Crystal record: AgSeO3 (P-1)

The starting structure is a calculated one from the Alexandria database (agm005840529).

rVV10: plane-wave DFT (our DFT code), gave the structure
HSE06+D3(BJ): hybrid DFT (VASP), at the rVV10 geometry
r2SCAN+D3(BJ): meta-GGA DFT (our DFT code), relaxed for itself

Computing times, on virtual CPUs of a shared AMD EPYC server
Method | k-points | One run
rVV10 (our DFT code) | 8×6×4 | 71 s on 1 CPU
r2SCAN+D3(BJ) (our DFT code) | 8×6×4 | 58 s on 1 CPU
HSE06+D3(BJ) (VASP) | 5×3×2 | not given
One run is the wall time to compute the 10-atom cell from scratch, at fixed geometry with those k-points, plus any analysis of its bands, orbitals and charges, which differs between methods.

The geometry comes from the rVV10 functional, which tends to make lattice constants too large, by up to about 3%.

Property | Method and value
Band gap (eV) | rVV10 gives 0.09, HSE06+D3(BJ) gives 0.60, r2SCAN+D3(BJ) gives 0.09
Formation energy (eV/atom) | rVV10 gives −0.526, r2SCAN+D3(BJ) gives −0.472
Volume per atom (Å³) | rVV10 gives 16.56, r2SCAN+D3(BJ) gives 16.03
Bulk modulus (GPa) | rVV10 gives 30, r2SCAN+D3(BJ) gives 28
Shear modulus (GPa) | rVV10 gives 9, r2SCAN+D3(BJ) gives 10
Highest phonon at Γ (cm⁻¹) | rVV10 gives 701, r2SCAN+D3(BJ) gives 784

BEEF-vdW in the program VASP has no result, as its relaxation didn't settle in 14 steps.

At 0 K, rVV10 finds no imaginary vibration at the zone centre.

data_AgSeO3
_symmetry_space_group_name_H-M 'P-1'
_symmetry_Int_Tables_number 2
_cell_length_a 3.817
_cell_length_b 5.925
_cell_length_c 7.819
_cell_angle_alpha 108.97
_cell_angle_beta 93.37
_cell_angle_gamma 95.77
loop_
_atom_site_label
_atom_site_fract_x
_atom_site_fract_y
_atom_site_fract_z
O1 0.032 0.0966 0.7254
O2 0.0452 0.5813 0.8515
O3 0.3785 0.6455 0.4239
Se1 0.2486 0.6862 0.2057
Ag1 0.1807 0.2723 0.3598